Relaxed structures: EuNi5

In EuNi5, every Ni atom was replaced by Fe, Pd or Pt. Each began in the structure of EuNi5, and the atoms and the lattice relaxed within its symmetry.

EuNi5 (P6/mmm), spin-polarized, relaxed in PBEsol (VASP):
{"group": "P6/mmm", "cell": {"a": 4.874, "c": 3.889}, "sites": [["Eu", "1a", 0, 0, 0], ["Ni", "2c", "1/3", "2/3", 0], ["Ni", "3g", 0, 0.5, 0.5]]}

EuPd5 (P6/mmm), held on the lattice of EuNi5, spin-polarized, relaxed in PBEsol (VASP):
{"group": "P6/mmm", "cell": {"a": 4.874, "c": 3.889}, "sites": [["Eu", "1a", 0, 0, 0], ["Pd", "2c", "1/3", "2/3", 0], ["Pd", "3g", 0, 0.5, 0.5]]}
